Relaxed structures: CaZnP

Films of CaZnP with (001) faces were cut to different thicknesses. Each has the bulk's composition, and bare surfaces. Indices refer to the conventional cell of the ordered crystal (C2/m). The in-plane lattice was held at the bulk's, and all atoms relaxed.

The (001) surface of CaZnP (C2/m), 6.3 Å film, relaxed in HSE06 (VASP):
6
Lattice="5.3214 0.0035 0 -1.5638 3.7645 0 0 0 16.6564" pbc="T T F"
Ca 1.864 2.981 6.554
P 0.762 0.316 6.666
Zn -0.727 1.905 7.874
Zn 2.261 0.939 8.782
P 0.772 2.528 9.991
Ca 3.428 3.631 10.103

The (001) surface of CaZnP (C2/m), 6.3 Å film, relaxed in PBEsol (GPAW):
6
Lattice="5.2663 0.0001 0 -1.55 3.7312 0 0 0 16.6564" pbc="T T F"
Ca 1.827 2.947 6.609
P 0.738 0.307 6.722
Zn -0.745 1.878 7.887
Zn 2.261 0.939 8.769
P 0.779 2.511 9.935
Ca 3.405 3.602 10.048

The (001) surface of CaZnP (C2/m), 6.3 Å film, relaxed in r2SCAN (VASP):
6
Lattice="5.3159 0.0018 0 -1.5633 3.7634 0 0 0 16.6564" pbc="T T F"
Ca 1.836 2.969 6.588
P 0.737 0.306 6.708
Zn -0.759 1.891 7.873
Zn 2.29 0.951 8.784
P 0.795 2.536 9.948
Ca 3.448 3.639 10.068

The (001) surface of CaZnP (C2/m), 12.5 Å film, relaxed in HSE06 (VASP):
12
Lattice="5.3214 0.0035 0 -1.5638 3.7645 0 0 0 22.9292" pbc="T T F"
Ca 1.87 2.984 6.478
P 0.771 0.32 6.599
Zn -0.748 1.896 7.809
Zn 2.259 0.938 8.681
P 0.766 2.525 9.87
Ca 3.404 3.621 10.149
Ca 0.775 2.529 12.78
P 3.414 3.625 13.06
Zn 3.485 1.448 14.248
Zn 1.171 0.486 15.12
P -0.349 2.062 16.33
Ca 2.309 3.166 16.452

The (001) surface of CaZnP (C2/m), 18.8 Å film, relaxed in HSE06 (VASP):
18
Lattice="5.3214 0.0035 0 -1.5638 3.7645 0 0 0 29.202" pbc="T T F"
Ca 1.877 2.987 6.396
P 0.779 0.323 6.514
Zn -0.742 1.899 7.726
Zn 2.266 0.941 8.603
P 0.774 2.529 9.792
Ca 3.413 3.625 10.074
Ca 0.777 2.53 12.701
P 3.419 3.627 12.986
Zn 3.458 1.437 14.173
Zn 1.174 0.488 15.029
P -0.351 2.061 16.215
Ca 2.291 3.159 16.501
Ca -0.345 2.064 19.128
P 2.294 3.16 19.41
Zn 2.366 0.983 20.599
Zn 0.052 0.022 21.476
P 3.853 1.601 22.688
Ca 1.191 2.702 22.806

The (001) surface of CaZnP (C2/m), 18.8 Å film, relaxed in PBEsol (GPAW):
18
Lattice="5.2663 0.0001 0 -1.55 3.7312 0 0 0 29.202" pbc="T T F"
Ca 1.831 2.948 6.596
P 0.742 0.308 6.713
Zn -0.767 1.869 7.883
Zn 2.251 0.935 8.74
P 0.763 2.504 9.883
Ca 3.373 3.589 10.15
Ca 0.761 2.504 12.768
P 3.372 3.588 13.037
Zn 3.407 1.415 14.184
Zn 1.176 0.488 15.018
P -0.339 2.047 16.165
Ca 2.272 3.131 16.434
Ca -0.34 2.046 19.052
P 2.27 3.131 19.319
Zn 2.332 0.969 20.462
Zn 0.083 0.035 21.319
P 3.84 1.595 22.489
Ca 1.202 2.687 22.606

The (001) surface of CaZnP (C2/m), 18.8 Å film, relaxed in r2SCAN (VASP):
18
Lattice="5.3159 0.0018 0 -1.5633 3.7634 0 0 0 29.202" pbc="T T F"
Ca 1.824 2.964 6.513
P 0.727 0.302 6.639
Zn 4.519 1.877 7.807
Zn 2.262 0.94 8.69
P 0.76 2.522 9.834
Ca 3.396 3.617 10.111
Ca 0.761 2.523 12.745
P 3.399 3.618 13.025
Zn 3.433 1.426 14.174
Zn 1.194 0.496 15.028
P -0.335 2.067 16.177
Ca 2.302 3.163 16.457
Ca -0.333 2.068 19.091
P 2.303 3.163 19.368
Zn 2.364 0.982 20.512
Zn 0.108 0.045 21.395
P 3.9 1.62 22.563
Ca 1.239 2.721 22.689
